Relaxed structures: AlB3P2As2

Biaxial strain was applied to AlB3P2As2 in the (0001) plane. Positive strain is tensile. Indices refer to the conventional cell of the ordered crystal (P3m1). The atoms and the rest of the lattice relaxed, so that the only stress is the imposed one.

AlB3P2As2 (P3m1), relaxed in HSE06 (our DFT code):
{"group": "P3m1", "cell": {"a": 3.398, "c": 11.632}, "sites": [["Al", "1a", 0, 0, 0.2548], ["As", "1a", 0, 0, 0.4664], ["As", "1c", "2/3", "1/3", 0.1536], ["B", "1a", 0, 0, 0.752], ["B", "1c", "2/3", "1/3", 0.5272], ["B", "1c", "2/3", "1/3", 0.9755], ["P", "1a", 0, 0, 0.9231], ["P", "1c", "2/3", "1/3", 0.6973]]}

AlB3P2As2 (P3m1), relaxed in HSEsol (our DFT code):
{"group": "P3m1", "cell": {"a": 3.378, "c": 11.585}, "sites": [["Al", "1a", 0, 0, 0.2553], ["As", "1a", 0, 0, 0.4666], ["As", "1c", "2/3", "1/3", 0.1532], ["B", "1a", 0, 0, 0.7519], ["B", "1c", "2/3", "1/3", 0.5273], ["B", "1c", "2/3", "1/3", 0.9753], ["P", "1a", 0, 0, 0.9231], ["P", "1c", "2/3", "1/3", 0.6974]]}

AlB3P2As2 (P3m1), relaxed in LDA (CP2K):
{"group": "P3m1", "cell": {"a": 3.351, "c": 11.576}, "sites": [["Al", "1a", 0, 0, 0.2574], ["As", "1a", 0, 0, 0.4674], ["As", "1c", "2/3", "1/3", 0.152], ["B", "1a", 0, 0, 0.7515], ["B", "1c", "2/3", "1/3", 0.5283], ["B", "1c", "2/3", "1/3", 0.9737], ["P", "1a", 0, 0, 0.9221], ["P", "1c", "2/3", "1/3", 0.6975]]}

AlB3P2As2 (P3m1), -2% biaxial strain in the (0001) plane, relaxed in r2SCAN (our DFT code):
{"group": "P3m1", "cell": {"a": 3.337, "c": 11.73}, "sites": [["Al", "1a", 0, 0, 0.2573], ["As", "1a", 0, 0, 0.4666], ["As", "1c", "2/3", "1/3", 0.1517], ["B", "1a", 0, 0, 0.7521], ["B", "1c", "2/3", "1/3", 0.5286], ["B", "1c", "2/3", "1/3", 0.9747], ["P", "1a", 0, 0, 0.922], ["P", "1c", "2/3", "1/3", 0.697]]}

AlB3P2As2 (P3m1), -2% biaxial strain in the (0001) plane, relaxed in PBEsol (our DFT code):
{"group": "P3m1", "cell": {"a": 3.303, "c": 11.833}, "sites": [["Al", "1a", 0, 0, 0.2622], ["As", "1a", 0, 0, 0.4695], ["As", "1c", "2/3", "1/3", 0.147], ["B", "1a", 0, 0, 0.7518], ["B", "1c", "2/3", "1/3", 0.5312], ["B", "1c", "2/3", "1/3", 0.9712], ["P", "1a", 0, 0, 0.9196], ["P", "1c", "2/3", "1/3", 0.6975]]}

AlB3P2As2 (P3m1), -2% biaxial strain in the (0001) plane, relaxed in HSE06 (our DFT code):
{"group": "P3m1", "cell": {"a": 3.327, "c": 11.72}, "sites": [["Al", "1a", 0, 0, 0.258], ["As", "1a", 0, 0, 0.4673], ["As", "1c", "2/3", "1/3", 0.1507], ["B", "1a", 0, 0, 0.752], ["B", "1c", "2/3", "1/3", 0.529], ["B", "1c", "2/3", "1/3", 0.9741], ["P", "1a", 0, 0, 0.9217], ["P", "1c", "2/3", "1/3", 0.6972]]}

AlB3P2As2 (P3m1), -2% biaxial strain in the (0001) plane, relaxed in HSEsol (our DFT code):
{"group": "P3m1", "cell": {"a": 3.311, "c": 11.676}, "sites": [["Al", "1a", 0, 0, 0.2584], ["As", "1a", 0, 0, 0.4675], ["As", "1c", "2/3", "1/3", 0.1503], ["B", "1a", 0, 0, 0.752], ["B", "1c", "2/3", "1/3", 0.529], ["B", "1c", "2/3", "1/3", 0.974], ["P", "1a", 0, 0, 0.9216], ["P", "1c", "2/3", "1/3", 0.6973]]}

AlB3P2As2 (P3m1), -2% biaxial strain in the (0001) plane, relaxed in LDA (CP2K):
{"group": "P3m1", "cell": {"a": 3.284, "c": 11.722}, "sites": [["Al", "1a", 0, 0, 0.2616], ["As", "1a", 0, 0, 0.4688], ["As", "1c", "2/3", "1/3", 0.1484], ["B", "1a", 0, 0, 0.7517], ["B", "1c", "2/3", "1/3", 0.5306], ["B", "1c", "2/3", "1/3", 0.9717], ["P", "1a", 0, 0, 0.92], ["P", "1c", "2/3", "1/3", 0.6972]]}

AlB3P2As2 (P3m1), -1% biaxial strain in the (0001) plane, relaxed in r2SCAN (our DFT code):
{"group": "P3m1", "cell": {"a": 3.371, "c": 11.694}, "sites": [["Al", "1a", 0, 0, 0.2564], ["As", "1a", 0, 0, 0.4665], ["As", "1c", "2/3", "1/3", 0.1527], ["B", "1a", 0, 0, 0.752], ["B", "1c", "2/3", "1/3", 0.528], ["B", "1c", "2/3", "1/3", 0.9749], ["P", "1a", 0, 0, 0.9224], ["P", "1c", "2/3", "1/3", 0.6971]]}

AlB3P2As2 (P3m1), -1% biaxial strain in the (0001) plane, relaxed in PBEsol (our DFT code):
{"group": "P3m1", "cell": {"a": 3.337, "c": 11.772}, "sites": [["Al", "1a", 0, 0, 0.2608], ["As", "1a", 0, 0, 0.4692], ["As", "1c", "2/3", "1/3", 0.1484], ["B", "1a", 0, 0, 0.7516], ["B", "1c", "2/3", "1/3", 0.5304], ["B", "1c", "2/3", "1/3", 0.9717], ["P", "1a", 0, 0, 0.9203], ["P", "1c", "2/3", "1/3", 0.6977]]}

AlB3P2As2 (P3m1), -1% biaxial strain in the (0001) plane, relaxed in HSE06 (our DFT code):
{"group": "P3m1", "cell": {"a": 3.361, "c": 11.666}, "sites": [["Al", "1a", 0, 0, 0.2559], ["As", "1a", 0, 0, 0.4668], ["As", "1c", "2/3", "1/3", 0.1524], ["B", "1a", 0, 0, 0.7521], ["B", "1c", "2/3", "1/3", 0.528], ["B", "1c", "2/3", "1/3", 0.975], ["P", "1a", 0, 0, 0.9226], ["P", "1c", "2/3", "1/3", 0.6973]]}

AlB3P2As2 (P3m1), -1% biaxial strain in the (0001) plane, relaxed in HSEsol (our DFT code):
{"group": "P3m1", "cell": {"a": 3.344, "c": 11.622}, "sites": [["Al", "1a", 0, 0, 0.2566], ["As", "1a", 0, 0, 0.467], ["As", "1c", "2/3", "1/3", 0.1519], ["B", "1a", 0, 0, 0.7519], ["B", "1c", "2/3", "1/3", 0.5281], ["B", "1c", "2/3", "1/3", 0.9748], ["P", "1a", 0, 0, 0.9224], ["P", "1c", "2/3", "1/3", 0.6973]]}

AlB3P2As2 (P3m1), -1% biaxial strain in the (0001) plane, relaxed in LDA (CP2K):
{"group": "P3m1", "cell": {"a": 3.318, "c": 11.644}, "sites": [["Al", "1a", 0, 0, 0.2594], ["As", "1a", 0, 0, 0.4681], ["As", "1c", "2/3", "1/3", 0.1502], ["B", "1a", 0, 0, 0.7516], ["B", "1c", "2/3", "1/3", 0.5294], ["B", "1c", "2/3", "1/3", 0.9728], ["P", "1a", 0, 0, 0.9211], ["P", "1c", "2/3", "1/3", 0.6974]]}

AlB3P2As2 (P3m1), +1% biaxial strain in the (0001) plane, relaxed in r2SCAN (our DFT code):
{"group": "P3m1", "cell": {"a": 3.439, "c": 11.633}, "sites": [["Al", "1a", 0, 0, 0.2541], ["As", "1a", 0, 0, 0.4656], ["As", "1c", "2/3", "1/3", 0.155], ["B", "1a", 0, 0, 0.7521], ["B", "1c", "2/3", "1/3", 0.5265], ["B", "1c", "2/3", "1/3", 0.9763], ["P", "1a", 0, 0, 0.9235], ["P", "1c", "2/3", "1/3", 0.697]]}

AlB3P2As2 (P3m1), +1% biaxial strain in the (0001) plane, relaxed in PBEsol (our DFT code):
{"group": "P3m1", "cell": {"a": 3.405, "c": 11.632}, "sites": [["Al", "1a", 0, 0, 0.2567], ["As", "1a", 0, 0, 0.4679], ["As", "1c", "2/3", "1/3", 0.152], ["B", "1a", 0, 0, 0.7514], ["B", "1c", "2/3", "1/3", 0.5282], ["B", "1c", "2/3", "1/3", 0.9736], ["P", "1a", 0, 0, 0.9222], ["P", "1c", "2/3", "1/3", 0.698]]}

AlB3P2As2 (P3m1), +1% biaxial strain in the (0001) plane, relaxed in HSE06 (our DFT code):
{"group": "P3m1", "cell": {"a": 3.429, "c": 11.61}, "sites": [["Al", "1a", 0, 0, 0.254], ["As", "1a", 0, 0, 0.4661], ["As", "1c", "2/3", "1/3", 0.1545], ["B", "1a", 0, 0, 0.752], ["B", "1c", "2/3", "1/3", 0.5267], ["B", "1c", "2/3", "1/3", 0.976], ["P", "1a", 0, 0, 0.9235], ["P", "1c", "2/3", "1/3", 0.6972]]}

AlB3P2As2 (P3m1), +1% biaxial strain in the (0001) plane, relaxed in HSEsol (our DFT code):
{"group": "P3m1", "cell": {"a": 3.412, "c": 11.559}, "sites": [["Al", "1a", 0, 0, 0.2543], ["As", "1a", 0, 0, 0.4663], ["As", "1c", "2/3", "1/3", 0.1542], ["B", "1a", 0, 0, 0.7519], ["B", "1c", "2/3", "1/3", 0.5266], ["B", "1c", "2/3", "1/3", 0.9758], ["P", "1a", 0, 0, 0.9235], ["P", "1c", "2/3", "1/3", 0.6973]]}

AlB3P2As2 (P3m1), +1% biaxial strain in the (0001) plane, relaxed in LDA (CP2K):
{"group": "P3m1", "cell": {"a": 3.385, "c": 11.537}, "sites": [["Al", "1a", 0, 0, 0.2562], ["As", "1a", 0, 0, 0.4671], ["As", "1c", "2/3", "1/3", 0.1532], ["B", "1a", 0, 0, 0.7515], ["B", "1c", "2/3", "1/3", 0.5276], ["B", "1c", "2/3", "1/3", 0.9742], ["P", "1a", 0, 0, 0.9226], ["P", "1c", "2/3", "1/3", 0.6976]]}

AlB3P2As2 (P3m1), +2% biaxial strain in the (0001) plane, relaxed in r2SCAN (our DFT code):
{"group": "P3m1", "cell": {"a": 3.473, "c": 11.612}, "sites": [["Al", "1a", 0, 0, 0.2532], ["As", "1a", 0, 0, 0.4652], ["As", "1c", "2/3", "1/3", 0.156], ["B", "1a", 0, 0, 0.7521], ["B", "1c", "2/3", "1/3", 0.5259], ["B", "1c", "2/3", "1/3", 0.9769], ["P", "1a", 0, 0, 0.9239], ["P", "1c", "2/3", "1/3", 0.6969]]}

AlB3P2As2 (P3m1), +2% biaxial strain in the (0001) plane, relaxed in PBEsol (our DFT code):
{"group": "P3m1", "cell": {"a": 3.438, "c": 11.601}, "sites": [["Al", "1a", 0, 0, 0.2558], ["As", "1a", 0, 0, 0.4677], ["As", "1c", "2/3", "1/3", 0.1529], ["B", "1a", 0, 0, 0.7514], ["B", "1c", "2/3", "1/3", 0.5276], ["B", "1c", "2/3", "1/3", 0.974], ["P", "1a", 0, 0, 0.9226], ["P", "1c", "2/3", "1/3", 0.698]]}

AlB3P2As2 (P3m1), +2% biaxial strain in the (0001) plane, relaxed in HSE06 (our DFT code):
{"group": "P3m1", "cell": {"a": 3.463, "c": 11.588}, "sites": [["Al", "1a", 0, 0, 0.2533], ["As", "1a", 0, 0, 0.4659], ["As", "1c", "2/3", "1/3", 0.1553], ["B", "1a", 0, 0, 0.752], ["B", "1c", "2/3", "1/3", 0.5261], ["B", "1c", "2/3", "1/3", 0.9764], ["P", "1a", 0, 0, 0.9238], ["P", "1c", "2/3", "1/3", 0.6972]]}

AlB3P2As2 (P3m1), +2% biaxial strain in the (0001) plane, relaxed in HSEsol (our DFT code):
{"group": "P3m1", "cell": {"a": 3.446, "c": 11.537}, "sites": [["Al", "1a", 0, 0, 0.2535], ["As", "1a", 0, 0, 0.466], ["As", "1c", "2/3", "1/3", 0.1551], ["B", "1a", 0, 0, 0.7519], ["B", "1c", "2/3", "1/3", 0.526], ["B", "1c", "2/3", "1/3", 0.9763], ["P", "1a", 0, 0, 0.9239], ["P", "1c", "2/3", "1/3", 0.6972]]}

AlB3P2As2 (P3m1), +2% biaxial strain in the (0001) plane, relaxed in LDA (CP2K):
{"group": "P3m1", "cell": {"a": 3.418, "c": 11.507}, "sites": [["Al", "1a", 0, 0, 0.2553], ["As", "1a", 0, 0, 0.4668], ["As", "1c", "2/3", "1/3", 0.1542], ["B", "1a", 0, 0, 0.7514], ["B", "1c", "2/3", "1/3", 0.5269], ["B", "1c", "2/3", "1/3", 0.9747], ["P", "1a", 0, 0, 0.9231], ["P", "1c", "2/3", "1/3", 0.6976]]}

AlB3P2As2 (P3m1), +2% biaxial strain in the (0001) plane, other dimensions held, relaxed in r2SCAN (our DFT code):
{"group": "P3m1", "cell": {"a": 3.473, "c": 11.659}, "sites": [["Al", "1a", 0, 0, 0.2531], ["As", "1a", 0, 0, 0.4652], ["As", "1c", "2/3", "1/3", 0.1558], ["B", "1a", 0, 0, 0.7522], ["B", "1c", "2/3", "1/3", 0.5262], ["B", "1c", "2/3", "1/3", 0.9769], ["P", "1a", 0, 0, 0.9238], ["P", "1c", "2/3", "1/3", 0.6969]]}

AlB3P2As2 (P3m1), +2% biaxial strain in the (0001) plane, other dimensions held, relaxed in PBEsol (our DFT code):
{"group": "P3m1", "cell": {"a": 3.438, "c": 11.677}, "sites": [["Al", "1a", 0, 0, 0.2558], ["As", "1a", 0, 0, 0.4678], ["As", "1c", "2/3", "1/3", 0.1526], ["B", "1a", 0, 0, 0.7515], ["B", "1c", "2/3", "1/3", 0.5279], ["B", "1c", "2/3", "1/3", 0.974], ["P", "1a", 0, 0, 0.9224], ["P", "1c", "2/3", "1/3", 0.6979]]}

AlB3P2As2 (P3m1), +2% biaxial strain in the (0001) plane, other dimensions held, relaxed in HSE06 (our DFT code):
{"group": "P3m1", "cell": {"a": 3.463, "c": 11.638}, "sites": [["Al", "1a", 0, 0, 0.2532], ["As", "1a", 0, 0, 0.466], ["As", "1c", "2/3", "1/3", 0.1551], ["B", "1a", 0, 0, 0.7521], ["B", "1c", "2/3", "1/3", 0.5264], ["B", "1c", "2/3", "1/3", 0.9764], ["P", "1a", 0, 0, 0.9237], ["P", "1c", "2/3", "1/3", 0.6971]]}

AlB3P2As2 (P3m1), +2% biaxial strain in the (0001) plane, other dimensions held, relaxed in HSEsol (our DFT code):
{"group": "P3m1", "cell": {"a": 3.446, "c": 11.585}, "sites": [["Al", "1a", 0, 0, 0.2535], ["As", "1a", 0, 0, 0.4661], ["As", "1c", "2/3", "1/3", 0.1549], ["B", "1a", 0, 0, 0.752], ["B", "1c", "2/3", "1/3", 0.5263], ["B", "1c", "2/3", "1/3", 0.9763], ["P", "1a", 0, 0, 0.9238], ["P", "1c", "2/3", "1/3", 0.6972]]}

AlB3P2As2 (P3m1), +2% biaxial strain in the (0001) plane, other dimensions held, relaxed in LDA (CP2K):
{"group": "P3m1", "cell": {"a": 3.418, "c": 11.578}, "sites": [["Al", "1a", 0, 0, 0.2552], ["As", "1a", 0, 0, 0.4669], ["As", "1c", "2/3", "1/3", 0.1539], ["B", "1a", 0, 0, 0.7516], ["B", "1c", "2/3", "1/3", 0.5273], ["B", "1c", "2/3", "1/3", 0.9746], ["P", "1a", 0, 0, 0.9229], ["P", "1c", "2/3", "1/3", 0.6975]]}
